Relaxed structures: SnGe5Si2

The amount of As in SnGe5Si2 was varied, by putting it in place of one Si atom (site 3 of 4) in cells of 64 and 16 atoms. In each cell the atoms and the lattice relaxed.

SnGe5Si2 (P3m1), relaxed in PBEsol:
{"group": "P3m1", "cell": {"a": 4.02, "c": 26.674}, "sites": [["Ge", "1a", 0, 0, 0.1149], ["Ge", "1a", 0, 0, 0.3533], ["Ge", "1a", 0, 0, 0.5231], ["Ge", "1a", 0, 0, 0.6148], ["Ge", "1a", 0, 0, 0.7647], ["Ge", "1a", 0, 0, 0.8576], ["Ge", "1c", "2/3", "1/3", 0.1456], ["Ge", "1c", "2/3", "1/3", 0.384], ["Ge", "1c", "2/3", "1/3", 0.6458], ["Ge", "1c", "2/3", "1/3", 0.9758], ["Si", "1a", 0, 0, 0.2625], ["Si", "1c", "2/3", "1/3", 0.2364], ["Si", "1c", "2/3", "1/3", 0.7363], ["Si", "1c", "2/3", "1/3", 0.8861], ["Sn", "1a", 0, 0, 0.0161], ["Sn", "1c", "2/3", "1/3", 0.4829]]}

SnGe5Si2 (P3m1), relaxed in HSE03:
{"group": "P3m1", "cell": {"a": 4.039, "c": 26.747}, "sites": [["Ge", "1a", 0, 0, 0.1143], ["Ge", "1a", 0, 0, 0.3538], ["Ge", "1a", 0, 0, 0.5226], ["Ge", "1a", 0, 0, 0.6146], ["Ge", "1a", 0, 0, 0.7648], ["Ge", "1a", 0, 0, 0.8578], ["Ge", "1c", "2/3", "1/3", 0.1452], ["Ge", "1c", "2/3", "1/3", 0.3847], ["Ge", "1c", "2/3", "1/3", 0.6454], ["Ge", "1c", "2/3", "1/3", 0.9763], ["Si", "1a", 0, 0, 0.2629], ["Si", "1c", "2/3", "1/3", 0.2361], ["Si", "1c", "2/3", "1/3", 0.7361], ["Si", "1c", "2/3", "1/3", 0.8864], ["Sn", "1a", 0, 0, 0.0153], ["Sn", "1c", "2/3", "1/3", 0.4837]]}

SnGe5Si2 (P3m1), relaxed in HSE06:
{"group": "P3m1", "cell": {"a": 4.033, "c": 26.711}, "sites": [["Ge", "1a", 0, 0, 0.1143], ["Ge", "1a", 0, 0, 0.3539], ["Ge", "1a", 0, 0, 0.5226], ["Ge", "1a", 0, 0, 0.6144], ["Ge", "1a", 0, 0, 0.7648], ["Ge", "1a", 0, 0, 0.8578], ["Ge", "1c", "2/3", "1/3", 0.1451], ["Ge", "1c", "2/3", "1/3", 0.3847], ["Ge", "1c", "2/3", "1/3", 0.6453], ["Ge", "1c", "2/3", "1/3", 0.9764], ["Si", "1a", 0, 0, 0.2629], ["Si", "1c", "2/3", "1/3", 0.2361], ["Si", "1c", "2/3", "1/3", 0.736], ["Si", "1c", "2/3", "1/3", 0.8865], ["Sn", "1a", 0, 0, 0.0153], ["Sn", "1c", "2/3", "1/3", 0.4837]]}

As substituting for Si (site 3 of 4) in SnGe5Si2 (P3m1), 6.25% As, relaxed in PBEsol:
{"group": "P3m1", "cell": {"a": 8.062, "c": 26.637}, "sites": [["As", "1a", 0, 0, 0.7378], ["Ge", "1a", 0, 0, 0.1457], ["Ge", "1a", 0, 0, 0.3838], ["Ge", "1a", 0, 0, 0.6442], ["Ge", "1a", 0, 0, 0.9751], ["Ge", "1c", "2/3", "1/3", 0.115], ["Ge", "1c", "2/3", "1/3", 0.3535], ["Ge", "1c", "2/3", "1/3", 0.5224], ["Ge", "1c", "2/3", "1/3", 0.6142], ["Ge", "1c", "2/3", "1/3", 0.7653], ["Ge", "1c", "2/3", "1/3", 0.8582], ["Ge", "3d", 0, 0.5, 0.9762], ["Ge", "3d", 0, 0.5, 0.1455], ["Ge", "3d", 0.0003, 0.5001, 0.3841], ["Ge", "3d", 0.1662, 0.3325, 0.523], ["Ge", "3d", 0.1665, 0.333, 0.1149], ["Ge", "3d", 0.1668, 0.3335, 0.3533], ["Ge", "3d", 0.1674, 0.3349, 0.6151], ["Ge", "3d", 0.1675, 0.335, 0.858], ["Ge", "3d", 0.1741, 0.3482, 0.7654], ["Ge", "3d", 0.5005, 0.001, 0.6454], ["Si", "1a", 0, 0, 0.2366], ["Si", "1a", 0, 0, 0.8849], ["Si", "1c", "2/3", "1/3", 0.2625], ["Si", "3d", 0, 0.5, 0.2365], ["Si", "3d", 0.1667, 0.3334, 0.2624], ["Si", "3d", 0.5001, 0.0002, 0.8863], ["Si", "3d", 0.5011, 0.0021, 0.7356], ["Sn", "1a", 0, 0, 0.4829], ["Sn", "1c", "2/3", "1/3", 0.016], ["Sn", "3d", 0.0007, 0.5004, 0.4832], ["Sn", "3d", 0.1662, 0.3324, 0.0158]]}

As substituting for Si (site 3 of 4) in SnGe5Si2 (P3m1), 6.25% As, relaxed in HSE03:
{"group": "P3m1", "cell": {"a": 8.099, "c": 26.712}, "sites": [["As", "1a", 0, 0, 0.7375], ["Ge", "1a", 0, 0, 0.1452], ["Ge", "1a", 0, 0, 0.3845], ["Ge", "1a", 0, 0, 0.6438], ["Ge", "1a", 0, 0, 0.9757], ["Ge", "1c", "2/3", "1/3", 0.1145], ["Ge", "1c", "2/3", "1/3", 0.3539], ["Ge", "1c", "2/3", "1/3", 0.5221], ["Ge", "1c", "2/3", "1/3", 0.6141], ["Ge", "1c", "2/3", "1/3", 0.7652], ["Ge", "1c", "2/3", "1/3", 0.8583], ["Ge", "3d", 0.0001, 0.5, 0.1451], ["Ge", "3d", 0.0002, 0.5001, 0.3846], ["Ge", "3d", 0.1664, 0.3328, 0.5225], ["Ge", "3d", 0.1665, 0.333, 0.1143], ["Ge", "3d", 0.1667, 0.3334, 0.3538], ["Ge", "3d", 0.1675, 0.3349, 0.6147], ["Ge", "3d", 0.1675, 0.335, 0.8582], ["Ge", "3d", 0.174, 0.348, 0.7655], ["Ge", "3d", 0.5, 0.0001, 0.9767], ["Ge", "3d", 0.5003, 0.0007, 0.6451], ["Si", "1a", 0, 0, 0.2362], ["Si", "1a", 0, 0, 0.8854], ["Si", "1c", "2/3", "1/3", 0.2628], ["Si", "3d", 0.0001, 0.5, 0.2362], ["Si", "3d", 0.1667, 0.3334, 0.2628], ["Si", "3d", 0.5002, 0.0003, 0.8867], ["Si", "3d", 0.5008, 0.0015, 0.7354], ["Sn", "1a", 0, 0, 0.4837], ["Sn", "1c", "2/3", "1/3", 0.0154], ["Sn", "3d", 0.0003, 0.5002, 0.4839], ["Sn", "3d", 0.1663, 0.3326, 0.0151]]}

As substituting for Si (site 3 of 4) in SnGe5Si2 (P3m1), 6.25% As, relaxed in HSE06:
{"group": "P3m1", "cell": {"a": 8.089, "c": 26.673}, "sites": [["As", "1a", 0, 0, 0.7375], ["Ge", "1a", 0, 0, 0.1452], ["Ge", "1a", 0, 0, 0.3845], ["Ge", "1a", 0, 0, 0.6439], ["Ge", "1a", 0, 0, 0.9757], ["Ge", "1c", "2/3", "1/3", 0.1144], ["Ge", "1c", "2/3", "1/3", 0.354], ["Ge", "1c", "2/3", "1/3", 0.5221], ["Ge", "1c", "2/3", "1/3", 0.6141], ["Ge", "1c", "2/3", "1/3", 0.7652], ["Ge", "1c", "2/3", "1/3", 0.8583], ["Ge", "3d", 0.0001, 0.5, 0.145], ["Ge", "3d", 0.0002, 0.5001, 0.3847], ["Ge", "3d", 0.1664, 0.3327, 0.5225], ["Ge", "3d", 0.1665, 0.333, 0.1143], ["Ge", "3d", 0.1667, 0.3334, 0.3539], ["Ge", "3d", 0.1674, 0.3348, 0.6147], ["Ge", "3d", 0.1675, 0.335, 0.8582], ["Ge", "3d", 0.174, 0.3481, 0.7654], ["Ge", "3d", 0.5, 0.0001, 0.9767], ["Ge", "3d", 0.5003, 0.0006, 0.6451], ["Si", "1a", 0, 0, 0.2362], ["Si", "1a", 0, 0, 0.8853], ["Si", "1c", "2/3", "1/3", 0.2629], ["Si", "3d", 0.0001, 0.5, 0.2361], ["Si", "3d", 0.1667, 0.3334, 0.2628], ["Si", "3d", 0.5001, 0.0003, 0.8867], ["Si", "3d", 0.5007, 0.0015, 0.7354], ["Sn", "1a", 0, 0, 0.4837], ["Sn", "1c", "2/3", "1/3", 0.0154], ["Sn", "3d", 0.0003, 0.5002, 0.4839], ["Sn", "3d", 0.1663, 0.3326, 0.0151]]}

As substituting for Si (site 3 of 4) in SnGe5Si2 (P3m1), 25% As, relaxed in PBEsol:
16
Lattice="4.077 0 0 -2.0385 3.5308 0 0 0 26.4274" pbc="T T T"
Sn 0 0 0.388
Ge 0 0 3.033
Ge 2.039 1.177 3.832
Si 2.039 1.177 6.259
Si 0 0 6.935
Ge 0 0 9.361
Ge 2.039 1.177 10.158
Sn 2.039 1.177 12.804
Ge 0 0 13.824
Ge 0 0 16.285
Ge 2.039 1.177 17.008
As 2.039 1.177 19.46
Ge 0 0 20.214
Ge 0 0 22.686
Si 2.039 1.177 23.385
Ge 2.039 1.177 25.787

As substituting for Si (site 3 of 4) in SnGe5Si2 (P3m1), 25% As, relaxed in HSE03:
16
Lattice="4.0957 0 0 -2.0479 3.547 0 0 0 26.4995" pbc="T T T"
Sn 0 0 0.369
Ge 0 0 3.024
Ge 2.048 1.182 3.832
Si 2.048 1.182 6.267
Si 0 0 6.964
Ge 0 0 9.399
Ge 2.048 1.182 10.204
Sn 2.048 1.182 12.861
Ge 0 0 13.868
Ge 0 0 16.34
Ge 2.048 1.182 17.066
As 2.048 1.182 19.516
Ge 0 0 20.251
Ge 0 0 22.734
Si 2.048 1.182 23.445
Ge 2.048 1.182 25.857

As substituting for Si (site 3 of 4) in SnGe5Si2 (P3m1), 25% As, relaxed in HSE06:
16
Lattice="4.0901 0 0 -2.045 3.5421 0 0 0 26.4524" pbc="T T T"
Sn 0 0 0.364
Ge 0 0 3.015
Ge 2.045 1.181 3.822
Si 2.045 1.181 6.255
Si 0 0 6.954
Ge 0 0 9.386
Ge 2.045 1.181 10.191
Sn 2.045 1.181 12.843
Ge 0 0 13.847
Ge 0 0 16.316
Ge 2.045 1.181 17.038
As 2.045 1.181 19.483
Ge 0 0 20.209
Ge 0 0 22.687
Si 2.045 1.181 23.399
Ge 2.045 1.181 25.808
